Tetragonal K2CoPdF6 from first principles

K2CoPdF6 was derived from K2CoNiF6 (P4/mmm; itself made from KNiF3 by substitution) by replacing Ni by Pd.

We optimised the atoms and lattice with plane-wave PBEsol in Quantum ESPRESSO, keeping the symmetry. For comparison we relaxed it with the machine-learned potential CHGNet 0.3.0.

Computing times, on virtual CPUs of a shared server
Method | k-points | One run
PBEsol (Quantum ESPRESSO) | 8×8×4 | 3.1 min on 8 CPUs
CHGNet 0.3.0 | n/a | under 1 s on 1 CPU
One run is the wall time to compute the 10-atom cell from scratch, at fixed geometry with those k-points, plus any analysis of its bands, orbitals and charges, which differs between methods.

PBEsol often misses the gap of magnetic compounds like this one. The density of states is a broadened average over interpolated bands, and can be 20% or more from the value at the Fermi level itself. The spins were started parallel, and another order may lie lower. A review of the runs doubts the spin moment per atom and density of states from PBEsol (Quantum ESPRESSO), as a missing or small moment may come from starting with too little spin, or none.

Method | Formation energy (eV/atom) | Spin moment per atom (μB) | Volume per atom (Å³) | Density of states at E_F (states/eV per atom)
PBEsol | −1.974 | 0.26 | 14.28 | 0.72
CHGNet 0.3.0 | n/a | n/a | 15.17 | n/a

It has no band gap in PBEsol, and the states at the Fermi level are mainly Co d. Local-orbital PBE in the program CP2K has no result, as it failed a test of convergence.

At 0 K, CHGNet 0.3.0 finds it unstable, with imaginary vibration at the zone centre (down to 137i cm⁻¹).

The crystal is tetragonal (P4/mmm). Its primitive cell in fractional coordinates:
a, b, c = 4.116, 4.116, 8.426 Å; α, β, γ = 90°, 90°, 90°
F 0.5 0.5 0.7712
F 0 0.5 0
F 0.5 0 0
F 0.5 0.5 0.2288
F 0 0.5 0.5
F 0.5 0 0.5
K 0 0 0.7553
K 0 0 0.2447
Co 0.5 0.5 0
Pd 0.5 0.5 0.5